Crystal record: CsSnCl2Br (Cm)

This crystal was derived from CsSnF2Br (Cm; itself a constructed crystal) by replacing F by Cl.

The geometry is from PBEsol (our DFT code, 420 eV cutoff) under symmetry constraints. Values from the hybrid HSE06 (VASP) and the machine-learned potential PET-MAD-S 1.6 follow a separate relaxation.

Computing times, on virtual CPUs of a shared AMD EPYC server
Method | k-points | One run
PBEsol (our DFT code) | 4×4×4 | 19 s on 1 CPU
HSE06 (VASP) | 3×3×3 | not given
HSE06 (our DFT code) | 3×3×3 | 49 s on 1 CPU
PET-MAD-S 1.6 | n/a | under 1 s on 1 CPU
One run is the wall time to compute the 5-atom cell from scratch, at fixed geometry with those k-points, plus any analysis of its bands, orbitals and charges, which differs between methods. Semilocal runs correct the energies, forces and stresses of HSE06 (VASP) and HSE06 (our DFT code) for a coarse k-mesh, and a single run's time leaves them out.

The formation energy's elemental references include the Br2 molecule. The HSE06 k-mesh is coarse, which can put its gap about 0.05 eV off.

Property | PBEsol | HSE06 | PET-MAD-S 1.6
Band gap (eV) | 1.09 | 2.46 | n/a
Formation energy (eV/atom) | −1.446 | −1.443 | −1.592
Volume per atom (Å³) | 35.83 | 39.41 | 36.53
Bulk modulus (GPa) | 14 | n/a | 13
Harmonic-mean electron mass (m_e) | 0.238 | 0.373 | n/a
Harmonic-mean hole mass (m_e) | 0.24 | 0.32 | n/a

In PBEsol the gap is indirect; the conduction edge is mainly Sn p. LDA in the program GPAW has no result, as it relaxes the crystal to another structure. r2SCAN in the program GPAW has no result, as it relaxes the crystal to another structure.

A sample of this composition has been made, with a cell that fits Pm-3m (Karmakar et al., 2020).

At 0 K, PBEsol finds no imaginary vibration at the zone centre, though PET-MAD-S 1.6 finds it unstable, with imaginary vibration in a supercell of 40 atoms (down to 43i cm⁻¹).

The crystal is monoclinic (Cm). Its primitive cell in fractional coordinates:
a, b, c = 5.526, 5.526, 5.872 Å; α, β, γ = 91.74°, 91.74°, 90°
Cl 0.533 0.0458 0.3
Cl 0.0458 0.533 0.3
Br 0.5218 0.5218 0.8468
Sn 0.5294 0.5294 0.331
Cs 0.0222 0.0222 0.9008